Relaxed structures: Sb2STe2

Shear strain was applied to Sb2STe2 between [010] and [100]. The strain is the decrease of the right angle between them, in hundredths of a radian. Indices refer to the conventional cell of the ordered crystal (C2/m). Only the atoms relaxed in the strained cells.

Sb2STe2 (C2/m), relaxed in PBE+D3(BJ) (VASP):
{"group": "C2/m", "cell": {"a": 19.947, "b": 4.144, "c": 7.12, "beta": 95.45}, "sites": [["S", "4i", 0.1691, 0, 0.3794], ["Sb", "4i", 0.1026, 0, 0.6831], ["Sb", "4i", 0.1027, 0.5, 0.1999], ["Te", "2a", 0, 0, 0], ["Te", "2d", 0, 0.5, 0.5], ["Te", "4i", 0.1919, 0.5, 0.8776]]}

Sb2STe2 (C2/m), +0.75% shear strain between [010] and [100], relaxed in PBE+D3(BJ) (VASP):
{"group": "P-1", "cell": {"a": 4.144, "b": 7.12, "c": 10.175, "alpha": 95.33, "beta": 101.32, "gamma": 90.04}, "sites": [["S", "2i", 0.1631, 0.3793, 0.3379], ["Sb", "2i", 0.1007, 0.683, 0.2052], ["Sb", "2i", 0.4, 0.8002, 0.7947], ["Te", "1a", 0, 0, 0], ["Te", "1e", 0.5, 0.5, 0], ["Te", "2i", 0.3117, 0.1226, 0.6163]]}

Sb2STe2 (C2/m), +1.5% shear strain between [010] and [100], relaxed in PBE+D3(BJ) (VASP):
{"group": "P-1", "cell": {"a": 4.144, "b": 7.12, "c": 10.16, "alpha": 95.33, "beta": 100.9, "gamma": 90.08}, "sites": [["S", "2i", 0.1574, 0.3792, 0.3379], ["Sb", "2i", 0.0988, 0.6829, 0.2052], ["Sb", "2i", 0.4026, 0.8003, 0.7947], ["Te", "1a", 0, 0, 0], ["Te", "1e", 0.5, 0.5, 0], ["Te", "2i", 0.3151, 0.1227, 0.6164]]}

Sb2STe2 (C2/m), +2.25% shear strain between [010] and [100], relaxed in PBE+D3(BJ) (VASP):
{"group": "P-1", "cell": {"a": 4.144, "b": 7.12, "c": 10.145, "alpha": 95.33, "beta": 100.49, "gamma": 90.12}, "sites": [["S", "2i", 0.1515, 0.379, 0.3379], ["Sb", "2i", 0.0967, 0.6827, 0.2051], ["Sb", "2i", 0.4053, 0.8004, 0.7947], ["Te", "1a", 0, 0, 0], ["Te", "1e", 0.5, 0.5, 0], ["Te", "2i", 0.3188, 0.123, 0.6165]]}
